Crystal record: In3Ga2As3Sb2 (I-4m2)

The starting structure is that of InAs (F-43m), with 2/5 of the As replaced by Sb and 2/5 of the In replaced by Ga in one ordered arrangement.

The geometry is from r2SCAN (VASP, 450 eV cutoff) under symmetry constraints. Single-point runs followed with the hybrid HSE06 (VASP). Values from PBEsol (VASP) and the machine-learned potential PET-MAD-S 1.6 follow a separate relaxation.

Computing times, on virtual CPUs of a shared Intel Xeon server
Method | k-points | One run
r2SCAN (VASP) | 6×6×6 | 4.1 min on 2 CPUs
PBEsol (VASP) | 6×6×6 | 2.2 min on 2 CPUs
r2SCAN+D3(BJ) (VASP) | 6×6×6 | 6.6 min on 2 CPUs
HSE06 (VASP) | 3×3×3 | 3.1 min on 16 CPUs
sX-LDA (VASP) | 3×3×3 | 3.7 min on 16 CPUs
PET-MAD-S 1.6 | n/a | under 1 s on 1 CPU
One run is the wall time to compute the 10-atom cell from scratch, at fixed geometry with those k-points, plus any analysis of its bands, orbitals and charges, which differs between methods.

Spin-orbit coupling is left out of the properties listed below, though the crystal holds Sb.

Property | Method and value
Band gap (eV) | r2SCAN gives 0.00, HSE06 gives 0.27, PBEsol gives 0.00
Formation energy (eV/atom) | r2SCAN gives −0.302, PBEsol gives −0.143, PET-MAD-S 1.6 gives −0.302
Volume per atom (Å³) | r2SCAN gives 28.68, PBEsol gives 28.38, PET-MAD-S 1.6 gives 28.58
Bulk modulus (GPa) | PET-MAD-S 1.6 gives 52

It has no band gap in r2SCAN. TM in the program VASP has no result, as its relaxation didn't settle in 14 steps.

At 0 K, PET-MAD-S 1.6 finds no imaginary vibration in a supercell of 40 atoms.

data_In3Ga2As3Sb2
_symmetry_space_group_name_H-M 'I-4m2'
_symmetry_Int_Tables_number 119
_cell_length_a 4.324
_cell_length_b 4.324
_cell_length_c 30.674
_cell_angle_alpha 90
_cell_angle_beta 90
_cell_angle_gamma 90
loop_
_atom_site_label
_atom_site_fract_x
_atom_site_fract_y
_atom_site_fract_z
Ga1 0 0.5 0.0436
As1 0 0 0
As2 0 0 0.2002
In1 0.5 0 0.1504
In2 0 0.5 0.25
Sb1 0 0 0.4069

Ga has 2 As at 2.54 and 2 Sb at 2.64 Å.